Relaxed structures: LuVO4

In LuVO4, one V atom in 6 was replaced by Ge, Ru or Ir. All runs used one cell of 36 atoms, in which the atoms and the lattice relaxed.

LuVO4 (I41/amd), relaxed in r2SCAN+D3(BJ):
{"group": "I4_1/amd", "origin": 2, "cell": {"a": 6.995, "c": 6.202}, "sites": [["Lu", "4a", 0, 0.25, 0.875], ["O", "16h", 0, 0.0628, 0.1994], ["V", "4b", 0, 0.25, 0.375]]}

Ge substituting for V in LuVO4 (I41/amd), 1 in 6, spin-polarized, relaxed in r2SCAN:
{"group": "I-4m2", "cell": {"a": 7.012, "c": 18.72}, "sites": [["Ge", "2b", 0, 0, 0.5], ["Lu", "2a", 0, 0, 0], ["Lu", "2c", 0, 0.5, 0.25], ["Lu", "4e", 0, 0, 0.3335], ["Lu", "4f", 0, 0.5, 0.5835], ["O", "8i", 0, 0.1866, 0.892], ["O", "8i", 0, 0.1872, 0.5615], ["O", "8i", 0, 0.1876, 0.2244], ["O", "8i", 0, 0.3128, 0.6921], ["O", "8i", 0, 0.3131, 0.025], ["O", "8i", 0, 0.3134, 0.3582], ["V", "2d", 0, 0.5, 0.75], ["V", "4e", 0, 0, 0.1665], ["V", "4f", 0, 0.5, 0.0833]]}

Ge substituting for V in LuVO4 (I41/amd), 1 in 6, spin-polarized, relaxed in PBEsol:
{"group": "I-4m2", "cell": {"a": 7.002, "c": 18.619}, "sites": [["Ge", "2b", 0, 0, 0.5], ["Lu", "2a", 0, 0, 0], ["Lu", "2c", 0, 0.5, 0.25], ["Lu", "4e", 0, 0, 0.3335], ["Lu", "4f", 0, 0.5, 0.5835], ["O", "8i", 0, 0.1869, 0.8924], ["O", "8i", 0, 0.1877, 0.5624], ["O", "8i", 0, 0.1883, 0.2245], ["O", "8i", 0, 0.3122, 0.6919], ["O", "8i", 0, 0.3126, 0.0248], ["O", "8i", 0, 0.3131, 0.3578], ["V", "2d", 0, 0.5, 0.75], ["V", "4e", 0, 0, 0.1664], ["V", "4f", 0, 0.5, 0.0834]]}

Ge substituting for V in LuVO4 (I41/amd), 1 in 6, spin-polarized, relaxed in r2SCAN+D3(BJ):
{"group": "I-4m2", "cell": {"a": 6.991, "c": 18.683}, "sites": [["Ge", "2b", 0, 0, 0.5], ["Lu", "2a", 0, 0, 0], ["Lu", "2c", 0, 0.5, 0.25], ["Lu", "4e", 0, 0, 0.3335], ["Lu", "4f", 0, 0.5, 0.5835], ["O", "8i", 0, 0.1869, 0.8921], ["O", "8i", 0, 0.1876, 0.5615], ["O", "8i", 0, 0.188, 0.2245], ["O", "8i", 0, 0.3124, 0.692], ["O", "8i", 0, 0.3128, 0.0249], ["O", "8i", 0, 0.3131, 0.3582], ["V", "2d", 0, 0.5, 0.75], ["V", "4e", 0, 0, 0.1664], ["V", "4f", 0, 0.5, 0.0833]]}

Ru substituting for V in LuVO4 (I41/amd), 1 in 6, spin-polarized, relaxed in r2SCAN:
{"group": "I-4m2", "cell": {"a": 7.026, "c": 18.776}, "sites": [["Lu", "2a", 0, 0, 0], ["Lu", "2c", 0, 0.5, 0.25], ["Lu", "4e", 0, 0, 0.3308], ["Lu", "4f", 0, 0.5, 0.5841], ["O", "8i", 0, 0.1863, 0.892], ["O", "8i", 0, 0.1868, 0.2245], ["O", "8i", 0, 0.1885, 0.5655], ["O", "8i", 0, 0.3134, 0.6921], ["O", "8i", 0, 0.3138, 0.358], ["O", "8i", 0, 0.314, 0.0248], ["Ru", "2b", 0, 0, 0.5], ["V", "2d", 0, 0.5, 0.75], ["V", "4e", 0, 0, 0.1661], ["V", "4f", 0, 0.5, 0.0837]]}

Ru substituting for V in LuVO4 (I41/amd), 1 in 6, spin-polarized, relaxed in PBEsol:
{"group": "I-4m2", "cell": {"a": 7.018, "c": 18.654}, "sites": [["Lu", "2a", 0, 0, 0], ["Lu", "2c", 0, 0.5, 0.25], ["Lu", "4e", 0, 0, 0.3306], ["Lu", "4f", 0, 0.5, 0.5837], ["O", "8i", 0, 0.1869, 0.8925], ["O", "8i", 0, 0.1873, 0.2245], ["O", "8i", 0, 0.1885, 0.5658], ["O", "8i", 0, 0.3131, 0.6917], ["O", "8i", 0, 0.3132, 0.3576], ["O", "8i", 0, 0.3136, 0.0246], ["Ru", "2b", 0, 0, 0.5], ["V", "2d", 0, 0.5, 0.75], ["V", "4e", 0, 0, 0.1659], ["V", "4f", 0, 0.5, 0.0838]]}

Ru substituting for V in LuVO4 (I41/amd), 1 in 6, spin-polarized, relaxed in r2SCAN+D3(BJ):
{"group": "I-4m2", "cell": {"a": 7.004, "c": 18.74}, "sites": [["Lu", "2a", 0, 0, 0], ["Lu", "2c", 0, 0.5, 0.25], ["Lu", "4e", 0, 0, 0.3308], ["Lu", "4f", 0, 0.5, 0.5841], ["O", "8i", 0, 0.1866, 0.8921], ["O", "8i", 0, 0.1872, 0.2245], ["O", "8i", 0, 0.1888, 0.5656], ["O", "8i", 0, 0.3131, 0.6921], ["O", "8i", 0, 0.3134, 0.358], ["O", "8i", 0, 0.3137, 0.0247], ["Ru", "2b", 0, 0, 0.5], ["V", "2d", 0, 0.5, 0.75], ["V", "4e", 0, 0, 0.1661], ["V", "4f", 0, 0.5, 0.0837]]}

Ir substituting for V in LuVO4 (I41/amd), 1 in 6, relaxed in r2SCAN:
{"group": "I-4m2", "cell": {"a": 7.024, "c": 18.844}, "sites": [["Ir", "2b", 0, 0, 0.5], ["Lu", "2a", 0, 0, 0], ["Lu", "2c", 0, 0.5, 0.25], ["Lu", "4e", 0, 0, 0.3295], ["Lu", "4f", 0, 0.5, 0.5839], ["O", "8i", 0, 0.186, 0.5686], ["O", "8i", 0, 0.1864, 0.8924], ["O", "8i", 0, 0.1868, 0.2238], ["O", "8i", 0, 0.3137, 0.6923], ["O", "8i", 0, 0.3144, 0.025], ["O", "8i", 0, 0.3146, 0.3574], ["V", "2d", 0, 0.5, 0.75], ["V", "4e", 0, 0, 0.1656], ["V", "4f", 0, 0.5, 0.0842]]}

Ir substituting for V in LuVO4 (I41/amd), 1 in 6, relaxed in PBEsol:
{"group": "I-4m2", "cell": {"a": 7.014, "c": 18.727}, "sites": [["Ir", "2b", 0, 0, 0.5], ["Lu", "2a", 0, 0, 0], ["Lu", "2c", 0, 0.5, 0.25], ["Lu", "4e", 0, 0, 0.3293], ["Lu", "4f", 0, 0.5, 0.5837], ["O", "8i", 0, 0.1857, 0.5692], ["O", "8i", 0, 0.1869, 0.8928], ["O", "8i", 0, 0.1873, 0.2239], ["O", "8i", 0, 0.3135, 0.6919], ["O", "8i", 0, 0.314, 0.0247], ["O", "8i", 0, 0.3141, 0.357], ["V", "2d", 0, 0.5, 0.75], ["V", "4e", 0, 0, 0.1655], ["V", "4f", 0, 0.5, 0.0843]]}

Ir substituting for V in LuVO4 (I41/amd), 1 in 6, relaxed in r2SCAN+D3(BJ):
{"group": "I-4m2", "cell": {"a": 7.003, "c": 18.809}, "sites": [["Ir", "2b", 0, 0, 0.5], ["Lu", "2a", 0, 0, 0], ["Lu", "2c", 0, 0.5, 0.25], ["Lu", "4e", 0, 0, 0.3295], ["Lu", "4f", 0, 0.5, 0.5839], ["O", "8i", 0, 0.1862, 0.5687], ["O", "8i", 0, 0.1867, 0.8924], ["O", "8i", 0, 0.1872, 0.2238], ["O", "8i", 0, 0.3134, 0.6923], ["O", "8i", 0, 0.3141, 0.0249], ["O", "8i", 0, 0.3142, 0.3574], ["V", "2d", 0, 0.5, 0.75], ["V", "4e", 0, 0, 0.1656], ["V", "4f", 0, 0.5, 0.0842]]}
